Relaxed structures: LaSi

The amount of In in LaSi was varied, by putting it in place of one Si atom in cells of 32, 16 and 8 atoms. In each cell the atoms and the lattice relaxed.

LaSi (Pnma), relaxed in PBE (SIESTA):
{"group": "Pnma", "cell": {"a": 8.457, "b": 4.026, "c": 6.079}, "sites": [["La", "4c", 0.1794, 0.25, 0.1139], ["Si", "4c", 0.0336, 0.25, 0.6174]]}

In substituting for Si in LaSi (Pnma), 6.25% In, relaxed in LDA (VASP):
32
Lattice="0.0042 7.9392 5.9717 0.0042 -7.9392 5.9717 8.327 0 5.9776" pbc="T T T"
La 2.646 -1.069 3.616
Si 0.268 -2.973 3.68
Si 0.307 0.992 3.684
In 4.469 0.992 5.178
La 1.483 -3.01 6.644
La 1.483 4.995 6.644
La 1.488 -6.947 6.652
Si 3.885 -4.983 6.663
Si 3.871 -1.097 6.736
La 1.485 0.992 6.666
Si 3.871 3.082 6.736
La 5.654 -3.02 8.313
Si 8.037 -0.988 8.28
La 5.654 0.992 8.303
Si 8.037 2.973 8.28
La 5.654 5.005 8.313
La 2.651 -4.886 9.588
La 2.662 -0.984 9.638
La 2.662 2.969 9.638
Si 0.272 -2.981 9.651
Si 0.267 0.992 9.667
Si 4.435 0.992 11.228
La 6.895 -4.883 11.302
Si 4.443 -2.95 11.26
La 6.844 -0.971 11.268
La 6.844 2.955 11.268
Si 4.443 4.935 11.26
La 6.895 6.868 11.302
Si 3.889 -0.972 12.634
Si 8.074 -0.999 14.246
La 5.726 0.992 14.155
Si 8.074 2.984 14.246

In substituting for Si in LaSi (Pnma), 6.25% In, relaxed in PBE (SIESTA):
32
Lattice="0.0039 8.1226 6.1083 0.0039 -8.1226 6.1083 8.488 0 6.1138" pbc="T T T"
La 2.683 -1.085 3.711
Si 0.278 -3.046 3.76
Si 0.306 1.015 3.77
In 4.56 1.015 5.296
La 1.522 -7.107 6.817
Si 3.96 -5.094 6.816
La 1.517 -3.07 6.806
La 1.512 1.015 6.826
La 1.517 5.1 6.806
Si 3.941 -1.126 6.901
Si 3.941 3.156 6.901
La 5.766 -3.084 8.491
Si 8.19 -1.014 8.463
La 5.772 1.015 8.488
Si 8.19 3.045 8.463
La 5.766 5.115 8.491
La 2.687 -5.007 9.819
Si 0.282 -3.046 9.868
La 2.713 -1.008 9.87
Si 0.278 1.015 9.885
La 2.713 3.038 9.87
La 7.032 -5.002 11.544
Si 4.528 -3.026 11.519
La 6.972 -1.004 11.509
Si 4.525 1.015 11.489
La 6.972 3.035 11.509
Si 4.528 5.057 11.519
La 7.032 7.033 11.544
Si 3.964 -0.998 12.924
La 5.834 1.015 14.478
Si 8.226 -1.02 14.566
Si 8.226 3.05 14.566

In substituting for Si in LaSi (Pnma), 12.5% In, relaxed in LDA (VASP):
16
Lattice="0.0101 4.0042 5.9922 0.0101 -4.0042 5.9922 8.3494 0 0.0141" pbc="T T T"
Si 8.079 -1.003 2.326
La 5.733 1.001 2.25
La 2.643 -1.079 3.647
Si 0.303 1.001 3.711
In 4.482 1.001 5.199
Si 4.443 -3.003 5.324
La 6.917 -1.059 5.342
La 6.917 3.061 5.342
La 1.497 -3.003 6.687
La 1.488 1.001 6.677
Si 3.884 -1.073 6.754
Si 3.884 3.075 6.754
Si 8.089 -0.999 8.318
La 5.682 1.001 8.347
La 2.653 -0.923 9.639
Si 0.264 1.001 9.67

In substituting for Si in LaSi (Pnma), 12.5% In, relaxed in PBE (SIESTA):
16
Lattice="0.0038 4.1002 6.1342 0.0038 -4.1002 6.1342 8.5128 0 0.0053" pbc="T T T"
La 5.842 1.025 2.296
Si 8.231 -1.028 2.366
La 2.681 -1.098 3.741
Si 0.304 1.025 3.794
In 4.57 1.025 5.32
La 7.053 -1.082 5.441
La 7.053 3.132 5.441
Si 4.525 -3.075 5.451
La 1.507 1.025 6.84
La 1.524 -3.075 6.86
Si 3.949 -1.105 6.917
Si 3.949 3.155 6.917
Si 8.235 -1.022 8.5
La 5.788 1.025 8.535
La 2.685 -0.952 9.875
Si 0.267 1.025 9.896

In substituting for Si in LaSi (Pnma), 25% In, relaxed in LDA (VASP):
8
Lattice="0 4.0661 0 0.0221 0 6.052 8.3917 0 0.0306" pbc="T T T"
La 1.484 1.017 0.718
Si 3.873 3.05 0.841
La 5.754 1.017 2.304
Si 8.12 3.05 2.382
Si 0.275 1.017 3.722
La 2.617 3.05 3.659
In 4.504 1.017 5.28
La 7.028 3.05 5.425

In substituting for Si in LaSi (Pnma), 25% In, relaxed in r2SCAN (VASP):
8
Lattice="0 4.1586 0 0.0098 0 6.1706 8.6087 0 0.0133" pbc="T T T"
La 1.531 1.04 0.732
Si 3.97 3.119 0.858
La 5.909 1.04 2.347
Si 8.331 3.119 2.396
La 2.658 3.119 3.74
Si 0.278 1.04 3.78
In 4.605 1.04 5.396
La 7.193 3.119 5.486

In substituting for Si in LaSi (Pnma), 25% In, relaxed in PBE (SIESTA):
8
Lattice="0 4.1647 0 0.0101 0 6.2016 8.5846 0 0.0139" pbc="T T T"
La 1.523 1.041 0.741
Si 3.955 3.124 0.883
La 5.884 1.041 2.356
Si 8.3 3.124 2.404
Si 0.276 1.041 3.8
La 2.65 3.124 3.758
In 4.602 1.041 5.411
La 7.189 3.124 5.51
